Relaxed structures: Bi3SeS3

Films of Bi3SeS3 with (010) faces were cut to different thicknesses. Each has the bulk's composition, and bare surfaces. Indices refer to the conventional cell of the ordered crystal (P21/m). The in-plane lattice was held at the bulk's, and all atoms relaxed.

The (010) surface of Bi3SeS3 (P21/m), 3.8 Å film, relaxed in PBEsol:
14
Lattice="11.3344 0.0035 0 -0.1354 9.0357 0 0 0 14.9163" pbc="T T F"
S 9.852 0.986 6.404
Bi 1.69 0.789 6.615
S 4.236 1.314 6.578
Bi 6.883 5.811 6.726
S 4.178 5.347 6.756
Bi 1.443 6.108 6.841
Se 9.91 5.725 7.095
Se 1.29 3.314 7.821
Bi 9.756 2.931 8.075
Bi 4.316 3.229 8.191
S 7.021 3.692 8.16
S 6.963 7.725 8.338
Bi 9.509 8.25 8.301
S 1.347 8.053 8.512

The (010) surface of Bi3SeS3 (P21/m), 3.8 Å film, relaxed in r2SCAN:
14
Lattice="11.421 0.056 0 -0.0946 9.0948 0 0 0 14.9163" pbc="T T F"
S 9.876 1 6.459
Bi 1.788 0.82 6.563
S 4.321 1.373 6.563
Bi 6.891 5.881 6.699
S 4.237 5.402 6.803
Bi 1.417 6.179 6.828
Se 10.011 5.868 7.116
Se 1.316 3.283 7.8
Bi 9.909 2.971 8.089
S 7.089 3.749 8.113
Bi 4.436 3.27 8.217
S 7.006 7.777 8.353
Bi 9.539 8.331 8.353
S 1.45 8.151 8.458

The (010) surface of Bi3SeS3 (P21/m), 5.7 Å film, relaxed in PBEsol:
21
Lattice="11.3344 0.0035 0 -0.1354 9.0357 0 0 0 16.8326" pbc="T T F"
Bi 1.638 1.091 6.369
S 4.074 1.304 6.4
Se 9.786 5.784 6.439
S 4.068 5.187 6.524
S 9.72 1.109 6.578
Bi 7.156 5.801 6.584
Bi 1.685 5.799 6.907
Bi 9.712 2.888 8.416
Se 1.301 3.082 8.416
Bi 4.262 3.191 8.416
S 6.969 3.852 8.416
S 6.901 7.635 8.416
Bi 9.716 8.162 8.416
S 1.269 8.396 8.416
Bi 1.685 5.799 9.926
Bi 7.156 5.801 10.249
S 9.72 1.109 10.254
S 4.068 5.187 10.308
S 4.074 1.304 10.432
Se 9.786 5.784 10.393
Bi 1.638 1.091 10.464

The (010) surface of Bi3SeS3 (P21/m), 5.7 Å film, relaxed in r2SCAN:
21
Lattice="11.421 0.056 0 -0.0946 9.0948 0 0 0 16.8326" pbc="T T F"
Bi 1.748 0.99 6.348
Se 9.827 6.124 6.339
S 4.163 1.128 6.395
S 4.108 5.061 6.526
Bi 7.243 6.016 6.546
S 9.674 1.301 6.579
Bi 1.745 5.69 6.902
Se 1.417 2.999 8.416
Bi 9.808 3.03 8.416
Bi 4.426 3.123 8.416
S 7.111 4.061 8.416
S 6.922 7.809 8.416
S 1.243 8.432 8.416
Bi 9.744 8.41 8.416
Bi 1.745 5.69 9.93
S 9.674 1.301 10.253
S 4.108 5.061 10.306
Bi 7.243 6.016 10.287
S 4.163 1.128 10.437
Bi 1.748 0.99 10.484
Se 9.827 6.124 10.494

The (010) surface of Bi3SeS3 (P21/m), 7.7 Å film, relaxed in PBEsol:
28
Lattice="11.3344 0.0035 0 -0.1354 9.0357 0 0 0 18.7489" pbc="T T F"
S 4.028 1.633 5.911
Bi 1.519 1.373 6.173
Se 10.083 6.016 6.441
S 4.312 5.477 6.648
Bi 6.942 5.907 6.706
S 9.721 1.266 6.838
Bi 1.566 6.024 7.231
Bi 4.376 3.179 7.968
S 1.411 8.573 7.965
Se 1.449 3.228 8.182
Bi 9.743 3.383 8.301
Bi 9.704 8.096 8.266
S 7.119 3.938 8.377
S 7.048 7.789 8.383
S 4.151 1.25 10.366
S 4.08 5.101 10.372
Bi 1.456 5.657 10.448
Bi 1.495 0.943 10.483
Se 9.75 5.811 10.567
S 9.789 0.466 10.784
Bi 6.823 5.86 10.781
Bi 9.633 3.015 11.518
S 1.478 7.773 11.911
Bi 4.257 3.132 12.043
S 6.887 3.562 12.101
Se 1.116 3.023 12.308
Bi 9.68 7.667 12.576
S 7.171 7.406 12.838

The (010) surface of Bi3SeS3 (P21/m), 9.6 Å film, relaxed in PBEsol:
35
Lattice="11.3344 0.0035 0 -0.1354 9.0357 0 0 0 20.6652" pbc="T T F"
Bi 1.752 0.494 6.421
S 4.099 5.445 6.412
Bi 1.706 6.373 6.355
S 4.157 1.169 6.459
Bi 6.907 5.939 6.543
Se 9.829 5.874 6.492
S 9.935 0.958 6.665
S 6.956 3.811 8.003
Bi 9.734 3.141 8.175
Bi 4.211 3.223 8.151
Bi 9.688 7.975 8.342
Se 1.304 3.406 8.358
S 6.911 7.637 8.475
S 1.316 7.841 8.508
Bi 1.521 1.34 10.333
S 4.103 1.462 10.333
S 9.782 1.468 10.333
S 4.13 5.236 10.333
Se 9.78 5.395 10.333
Bi 1.536 5.494 10.333
Bi 6.921 5.667 10.333
S 6.911 7.637 12.19
S 1.316 7.841 12.157
Se 1.304 3.406 12.308
Bi 9.688 7.975 12.323
Bi 9.734 3.141 12.49
Bi 4.211 3.223 12.514
S 6.956 3.811 12.663
S 9.935 0.958 14
Bi 6.907 5.939 14.122
Bi 1.752 0.494 14.244
S 4.157 1.169 14.206
Se 9.829 5.874 14.173
S 4.099 5.445 14.253
Bi 1.706 6.373 14.31

The (010) surface of Bi3SeS3 (P21/m), 9.6 Å film, relaxed in r2SCAN:
35
Lattice="11.421 0.056 0 -0.0946 9.0948 0 0 0 20.6652" pbc="T T F"
Bi 1.82 6.452 6.113
Bi 1.926 0.483 6.301
S 4.132 5.469 6.342
Se 9.832 6.127 6.349
S 4.311 1.142 6.449
Bi 6.997 6.08 6.486
S 9.892 1.001 6.663
S 7.011 3.904 7.89
Bi 4.261 3.274 8.092
Bi 9.786 3.157 8.196
S 1.379 7.79 8.328
Bi 9.798 8.065 8.259
Se 1.323 3.388 8.407
S 6.997 7.722 8.473
Bi 1.657 1.314 10.333
S 4.167 1.464 10.333
S 9.648 1.619 10.333
S 4.148 5.26 10.333
Se 9.803 5.458 10.333
Bi 1.598 5.55 10.333
Bi 7.02 5.766 10.333
S 6.997 7.722 12.192
Se 1.323 3.388 12.258
S 1.379 7.79 12.338
Bi 9.798 8.065 12.406
Bi 9.786 3.157 12.469
Bi 4.261 3.274 12.573
S 7.011 3.904 12.775
S 9.892 1.001 14.002
S 4.311 1.142 14.216
Bi 6.997 6.08 14.18
S 4.132 5.469 14.323
Se 9.832 6.127 14.316
Bi 1.926 0.483 14.364
Bi 1.82 6.452 14.552
